Computed properties of CsGa5S8 (C2/m)

This crystal was modelled from CsIn5S8 (C2/m) by replacing In by Ga.

Method
VASP relaxed the cell in r2SCAN, with PBE PAW potentials (S, Ga_d, Cs_sv), a 450 eV cutoff, Gaussian smearing of 0.02 eV. That geometry also served for the hybrid HSE06 (VASP). A copy was also relaxed with PBEsol (Quantum ESPRESSO) and the machine-learned potential MACE-MPA-0.

Computing times, on virtual CPUs of a shared Intel Xeon server
Method | k-points | One run
r2SCAN (VASP) | 7×3×7 | not given
r2SCAN (GPAW) | 7×3×7 | 9.2 min on 8 CPUs
PBEsol (Quantum ESPRESSO) | 7×3×7 | not given
HSE06 (VASP) | 4×2×4 | not given
MACE-MPA-0 | n/a | under 1 s on 1 CPU
One run is the wall time to compute the 14-atom cell from scratch, at fixed geometry with those k-points, plus any analysis of its bands, orbitals and charges, which differs between methods. Semilocal runs correct the energies, forces and stresses of HSE06 (VASP) for a coarse k-mesh, and a single run's time leaves them out.

The formation energy's elemental references include the S8 molecule. The HSE06 k-mesh is coarse, which can put its gap about 0.05 eV off.

Structure
The crystal is monoclinic (C2/m). Its primitive cell in extended XYZ format, in Å:
14
Lattice="0 3.5592 0 -1.0692 0 9.6967 9.3922 -1.7796 0.7881" pbc="T T T"
S 0.925 0 5.772
S 7.398 1.78 4.712
S 4.178 0 3.339
S 4.145 1.78 7.146
S 6.15 0 0.834
S 2.173 1.78 9.651
S 7.427 0 7.7
S 0.896 1.78 2.785
Ga -0.535 1.78 4.848
Ga 1.967 0 3.763
Ga 6.356 1.78 6.722
Ga 3.619 0 8.714
Ga 4.704 1.78 1.771
Cs 0 0 0

Properties
Method | Band gap (eV) | Formation energy (eV/atom) | Volume per atom (Å³) | Bulk modulus (GPa)
r2SCAN | 2.18 | −0.861 | 23.37 | n/a
HSE06 | 2.82 | n/a | n/a | n/a
PBEsol | 1.65 | −0.754 | 21.65 | n/a
MACE-MPA-0 | n/a | −0.718 | 26.10 | 14

In r2SCAN the gap is indirect; the valence edge is mainly S p; the conduction edge is mainly Ga s and S p.

Stability
At 0 K, MACE-MPA-0 finds a vibration that is very soft or unstable.